Relaxed structures: Ga7AlN5P3

In Ga7AlN5P3, one N atom in 15 (site 5 of 5) was replaced by O or As. All runs used one cell of 48 atoms, in which the atoms and the lattice relaxed.

Ga7AlN5P3 (P3m1), relaxed in r2SCAN:
{"group": "P3m1", "cell": {"a": 3.415, "c": 22.585}, "sites": [["Al", "1b", "1/3", "2/3", 0.7534], ["Ga", "1b", "1/3", "2/3", 0.2715], ["Ga", "1b", "1/3", "2/3", 0.4943], ["Ga", "1b", "1/3", "2/3", 0.9729], ["Ga", "1c", "2/3", "1/3", 0.1232], ["Ga", "1c", "2/3", "1/3", 0.3829], ["Ga", "1c", "2/3", "1/3", 0.6444], ["Ga", "1c", "2/3", "1/3", 0.8617], ["N", "1b", "1/3", "2/3", 0.358], ["N", "1b", "1/3", "2/3", 0.8369], ["N", "1c", "2/3", "1/3", 0.4692], ["N", "1c", "2/3", "1/3", 0.7315], ["N", "1c", "2/3", "1/3", 0.9483], ["P", "1b", "1/3", "2/3", 0.0776], ["P", "1b", "1/3", "2/3", 0.5988], ["P", "1c", "2/3", "1/3", 0.2256]]}

Ga7AlN5P3 (P3m1), relaxed in PBEsol:
{"group": "P3m1", "cell": {"a": 3.407, "c": 22.602}, "sites": [["Al", "1b", "1/3", "2/3", 0.2468], ["Ga", "1b", "1/3", "2/3", 0.0274], ["Ga", "1b", "1/3", "2/3", 0.5058], ["Ga", "1b", "1/3", "2/3", 0.7281], ["Ga", "1c", "2/3", "1/3", 0.1385], ["Ga", "1c", "2/3", "1/3", 0.3553], ["Ga", "1c", "2/3", "1/3", 0.6171], ["Ga", "1c", "2/3", "1/3", 0.8766], ["N", "1b", "1/3", "2/3", 0.163], ["N", "1b", "1/3", "2/3", 0.6418], ["N", "1c", "2/3", "1/3", 0.0517], ["N", "1c", "2/3", "1/3", 0.2684], ["N", "1c", "2/3", "1/3", 0.5306], ["P", "1b", "1/3", "2/3", 0.4015], ["P", "1b", "1/3", "2/3", 0.9228], ["P", "1c", "2/3", "1/3", 0.7746]]}

Ga7AlN5P3 (P3m1), relaxed in r2SCAN+D3(BJ):
{"group": "P3m1", "cell": {"a": 3.401, "c": 22.511}, "sites": [["Al", "1b", "1/3", "2/3", 0.2467], ["Ga", "1b", "1/3", "2/3", 0.0272], ["Ga", "1b", "1/3", "2/3", 0.5057], ["Ga", "1b", "1/3", "2/3", 0.7284], ["Ga", "1c", "2/3", "1/3", 0.1384], ["Ga", "1c", "2/3", "1/3", 0.3555], ["Ga", "1c", "2/3", "1/3", 0.6172], ["Ga", "1c", "2/3", "1/3", 0.8767], ["N", "1b", "1/3", "2/3", 0.1631], ["N", "1b", "1/3", "2/3", 0.642], ["N", "1c", "2/3", "1/3", 0.0517], ["N", "1c", "2/3", "1/3", 0.2684], ["N", "1c", "2/3", "1/3", 0.5307], ["P", "1b", "1/3", "2/3", 0.4014], ["P", "1b", "1/3", "2/3", 0.9226], ["P", "1c", "2/3", "1/3", 0.7745]]}

Ga7AlN5P3 (P3m1), relaxed in HSE06:
{"group": "P3m1", "cell": {"a": 3.417, "c": 22.567}, "sites": [["Al", "1c", "2/3", "1/3", 0.7534], ["Ga", "1b", "1/3", "2/3", 0.1229], ["Ga", "1b", "1/3", "2/3", 0.383], ["Ga", "1b", "1/3", "2/3", 0.6446], ["Ga", "1b", "1/3", "2/3", 0.8614], ["Ga", "1c", "2/3", "1/3", 0.2717], ["Ga", "1c", "2/3", "1/3", 0.4944], ["Ga", "1c", "2/3", "1/3", 0.9725], ["N", "1b", "1/3", "2/3", 0.4694], ["N", "1b", "1/3", "2/3", 0.7315], ["N", "1b", "1/3", "2/3", 0.9479], ["N", "1c", "2/3", "1/3", 0.3584], ["N", "1c", "2/3", "1/3", 0.8368], ["P", "1b", "1/3", "2/3", 0.2258], ["P", "1c", "2/3", "1/3", 0.0773], ["P", "1c", "2/3", "1/3", 0.5988]]}

O substituting for N (site 5 of 5) in Ga7AlN5P3 (P3m1), 1 in 15, relaxed in r2SCAN:
{"group": "P31m", "cell": {"a": 5.955, "c": 22.497}, "sites": [["Al", "1a", 0, 0, 0.2478], ["Al", "2b", "1/3", "2/3", 0.2483], ["Ga", "1a", 0, 0, 0.0265], ["Ga", "1a", 0, 0, 0.5066], ["Ga", "1a", 0, 0, 0.7287], ["Ga", "2b", "1/3", "2/3", 0.0252], ["Ga", "2b", "1/3", "2/3", 0.5062], ["Ga", "2b", "1/3", "2/3", 0.7289], ["Ga", "3c", 0, 0.6471, 0.1377], ["Ga", "3c", 0, 0.6664, 0.6175], ["Ga", "3c", 0, 0.6678, 0.8768], ["Ga", "3c", 0, 0.6679, 0.3562], ["N", "1a", 0, 0, 0.6417], ["N", "2b", "1/3", "2/3", 0.164], ["N", "2b", "1/3", "2/3", 0.6419], ["N", "3c", 0, 0.6664, 0.5305], ["N", "3c", 0, 0.6677, 0.0523], ["N", "3c", 0, 0.669, 0.2676], ["O", "1a", 0, 0, 0.1656], ["P", "1a", 0, 0, 0.4012], ["P", "1a", 0, 0, 0.9223], ["P", "2b", "1/3", "2/3", 0.4004], ["P", "2b", "1/3", "2/3", 0.9213], ["P", "3c", 0, 0.667, 0.7739]]}

O substituting for N (site 5 of 5) in Ga7AlN5P3 (P3m1), 1 in 15, relaxed in PBEsol:
{"group": "P31m", "cell": {"a": 5.941, "c": 22.51}, "sites": [["Al", "1a", 0, 0, 0.2481], ["Al", "2b", "1/3", "2/3", 0.2486], ["Ga", "1a", 0, 0, 0.0268], ["Ga", "1a", 0, 0, 0.5066], ["Ga", "1a", 0, 0, 0.7282], ["Ga", "2b", "1/3", "2/3", 0.0257], ["Ga", "2b", "1/3", "2/3", 0.5061], ["Ga", "2b", "1/3", "2/3", 0.7285], ["Ga", "3c", 0, 0.6479, 0.138], ["Ga", "3c", 0, 0.6664, 0.6173], ["Ga", "3c", 0, 0.6677, 0.8766], ["Ga", "3c", 0, 0.668, 0.3559], ["N", "1a", 0, 0, 0.6414], ["N", "2b", "1/3", "2/3", 0.164], ["N", "2b", "1/3", "2/3", 0.6416], ["N", "3c", 0, 0.6664, 0.5303], ["N", "3c", 0, 0.6677, 0.0522], ["N", "3c", 0, 0.669, 0.2675], ["O", "1a", 0, 0, 0.1653], ["P", "1a", 0, 0, 0.4014], ["P", "1a", 0, 0, 0.9226], ["P", "2b", "1/3", "2/3", 0.4006], ["P", "2b", "1/3", "2/3", 0.9218], ["P", "3c", 0, 0.667, 0.7741]]}

O substituting for N (site 5 of 5) in Ga7AlN5P3 (P3m1), 1 in 15, relaxed in r2SCAN+D3(BJ):
{"group": "P31m", "cell": {"a": 5.93, "c": 22.42}, "sites": [["Al", "1a", 0, 0, 0.2479], ["Al", "2b", "1/3", "2/3", 0.2483], ["Ga", "1a", 0, 0, 0.0264], ["Ga", "1a", 0, 0, 0.5067], ["Ga", "1a", 0, 0, 0.7286], ["Ga", "2b", "1/3", "2/3", 0.0252], ["Ga", "2b", "1/3", "2/3", 0.5063], ["Ga", "2b", "1/3", "2/3", 0.7289], ["Ga", "3c", 0, 0.6477, 0.1378], ["Ga", "3c", 0, 0.6664, 0.6175], ["Ga", "3c", 0, 0.6677, 0.8767], ["Ga", "3c", 0, 0.6679, 0.3561], ["N", "1a", 0, 0, 0.6416], ["N", "2b", "1/3", "2/3", 0.164], ["N", "2b", "1/3", "2/3", 0.6418], ["N", "3c", 0, 0.6664, 0.5304], ["N", "3c", 0, 0.6678, 0.0522], ["N", "3c", 0, 0.6691, 0.2675], ["O", "1a", 0, 0, 0.1655], ["P", "1a", 0, 0, 0.4013], ["P", "1a", 0, 0, 0.9224], ["P", "2b", "1/3", "2/3", 0.4005], ["P", "2b", "1/3", "2/3", 0.9214], ["P", "3c", 0, 0.667, 0.774]]}

O substituting for N (site 5 of 5) in Ga7AlN5P3 (P3m1), 1 in 15, relaxed in HSE06:
{"group": "P31m", "cell": {"a": 5.955, "c": 22.523}, "sites": [["Al", "1a", 0, 0, 0.2477], ["Al", "2b", "1/3", "2/3", 0.2481], ["Ga", "1a", 0, 0, 0.0272], ["Ga", "1a", 0, 0, 0.5067], ["Ga", "1a", 0, 0, 0.7282], ["Ga", "2b", "1/3", "2/3", 0.0258], ["Ga", "2b", "1/3", "2/3", 0.5064], ["Ga", "2b", "1/3", "2/3", 0.7284], ["Ga", "3c", 0, 0.6469, 0.1381], ["Ga", "3c", 0, 0.6664, 0.6173], ["Ga", "3c", 0, 0.6678, 0.8769], ["Ga", "3c", 0, 0.6679, 0.3557], ["N", "1a", 0, 0, 0.6413], ["N", "2b", "1/3", "2/3", 0.164], ["N", "2b", "1/3", "2/3", 0.6415], ["N", "3c", 0, 0.6664, 0.5304], ["N", "3c", 0, 0.6676, 0.0528], ["N", "3c", 0, 0.669, 0.2673], ["O", "1a", 0, 0, 0.1656], ["P", "1a", 0, 0, 0.4011], ["P", "1a", 0, 0, 0.9228], ["P", "2b", "1/3", "2/3", 0.4003], ["P", "2b", "1/3", "2/3", 0.9218], ["P", "3c", 0, 0.667, 0.7738]]}

As substituting for N (site 5 of 5) in Ga7AlN5P3 (P3m1), 1 in 15, relaxed in r2SCAN:
{"group": "P31m", "cell": {"a": 5.98, "c": 22.788}, "sites": [["Al", "1a", 0, 0, 0.2624], ["Al", "2b", "1/3", "2/3", 0.2488], ["As", "1a", 0, 0, 0.1595], ["Ga", "1a", 0, 0, 0.0283], ["Ga", "1a", 0, 0, 0.507], ["Ga", "1a", 0, 0, 0.7274], ["Ga", "2b", "1/3", "2/3", 0.0189], ["Ga", "2b", "1/3", "2/3", 0.5088], ["Ga", "2b", "1/3", "2/3", 0.7284], ["Ga", "3c", 0, 0.6167, 0.1325], ["Ga", "3c", 0, 0.6585, 0.3604], ["Ga", "3c", 0, 0.6673, 0.618], ["Ga", "3c", 0, 0.6731, 0.8743], ["N", "1a", 0, 0, 0.6419], ["N", "2b", "1/3", "2/3", 0.1639], ["N", "2b", "1/3", "2/3", 0.6423], ["N", "3c", 0, 0.6492, 0.0463], ["N", "3c", 0, 0.659, 0.2743], ["N", "3c", 0, 0.6676, 0.5326], ["P", "1a", 0, 0, 0.4016], ["P", "1a", 0, 0, 0.9225], ["P", "2b", "1/3", "2/3", 0.4061], ["P", "2b", "1/3", "2/3", 0.9161], ["P", "3c", 0, 0.6684, 0.7725]]}

As substituting for N (site 5 of 5) in Ga7AlN5P3 (P3m1), 1 in 15, relaxed in PBEsol:
{"group": "P31m", "cell": {"a": 5.965, "c": 22.808}, "sites": [["Al", "1a", 0, 0, 0.2628], ["Al", "2b", "1/3", "2/3", 0.2489], ["As", "1a", 0, 0, 0.1596], ["Ga", "1a", 0, 0, 0.0297], ["Ga", "1a", 0, 0, 0.507], ["Ga", "1a", 0, 0, 0.7269], ["Ga", "2b", "1/3", "2/3", 0.019], ["Ga", "2b", "1/3", "2/3", 0.509], ["Ga", "2b", "1/3", "2/3", 0.728], ["Ga", "3c", 0, 0.6154, 0.1325], ["Ga", "3c", 0, 0.6577, 0.3599], ["Ga", "3c", 0, 0.6674, 0.618], ["Ga", "3c", 0, 0.6746, 0.8741], ["N", "1a", 0, 0, 0.6416], ["N", "2b", "1/3", "2/3", 0.1639], ["N", "2b", "1/3", "2/3", 0.6421], ["N", "3c", 0, 0.6494, 0.0463], ["N", "3c", 0, 0.6586, 0.274], ["N", "3c", 0, 0.6677, 0.5324], ["P", "1a", 0, 0, 0.4014], ["P", "1a", 0, 0, 0.9237], ["P", "2b", "1/3", "2/3", 0.4064], ["P", "2b", "1/3", "2/3", 0.9163], ["P", "3c", 0, 0.6687, 0.7727]]}

As substituting for N (site 5 of 5) in Ga7AlN5P3 (P3m1), 1 in 15, relaxed in r2SCAN+D3(BJ):
{"group": "P31m", "cell": {"a": 5.955, "c": 22.709}, "sites": [["Al", "1a", 0, 0, 0.2625], ["Al", "2b", "1/3", "2/3", 0.2489], ["As", "1a", 0, 0, 0.1596], ["Ga", "1a", 0, 0, 0.0285], ["Ga", "1a", 0, 0, 0.5069], ["Ga", "1a", 0, 0, 0.7274], ["Ga", "2b", "1/3", "2/3", 0.0188], ["Ga", "2b", "1/3", "2/3", 0.5088], ["Ga", "2b", "1/3", "2/3", 0.7284], ["Ga", "3c", 0, 0.6164, 0.1325], ["Ga", "3c", 0, 0.6583, 0.3604], ["Ga", "3c", 0, 0.6674, 0.6181], ["Ga", "3c", 0, 0.6736, 0.8743], ["N", "1a", 0, 0, 0.6418], ["N", "2b", "1/3", "2/3", 0.164], ["N", "2b", "1/3", "2/3", 0.6422], ["N", "3c", 0, 0.6494, 0.0462], ["N", "3c", 0, 0.6588, 0.2742], ["N", "3c", 0, 0.6677, 0.5325], ["P", "1a", 0, 0, 0.4016], ["P", "1a", 0, 0, 0.9229], ["P", "2b", "1/3", "2/3", 0.4063], ["P", "2b", "1/3", "2/3", 0.9161], ["P", "3c", 0, 0.6685, 0.7726]]}

As substituting for N (site 5 of 5) in Ga7AlN5P3 (P3m1), 1 in 15, relaxed in HSE06:
{"group": "P31m", "cell": {"a": 5.983, "c": 22.786}, "sites": [["Al", "1a", 0, 0, 0.2624], ["Al", "2b", "1/3", "2/3", 0.2487], ["As", "1a", 0, 0, 0.1598], ["Ga", "1a", 0, 0, 0.0286], ["Ga", "1a", 0, 0, 0.507], ["Ga", "1a", 0, 0, 0.7271], ["Ga", "2b", "1/3", "2/3", 0.0191], ["Ga", "2b", "1/3", "2/3", 0.5089], ["Ga", "2b", "1/3", "2/3", 0.7281], ["Ga", "3c", 0, 0.6162, 0.1327], ["Ga", "3c", 0, 0.658, 0.3603], ["Ga", "3c", 0, 0.6674, 0.6179], ["Ga", "3c", 0, 0.6733, 0.8745], ["N", "1a", 0, 0, 0.6415], ["N", "2b", "1/3", "2/3", 0.1639], ["N", "2b", "1/3", "2/3", 0.6419], ["N", "3c", 0, 0.6499, 0.0466], ["N", "3c", 0, 0.6589, 0.2743], ["N", "3c", 0, 0.6677, 0.5325], ["P", "1a", 0, 0, 0.4015], ["P", "1a", 0, 0, 0.9228], ["P", "2b", "1/3", "2/3", 0.4062], ["P", "2b", "1/3", "2/3", 0.9163], ["P", "3c", 0, 0.6684, 0.7723]]}
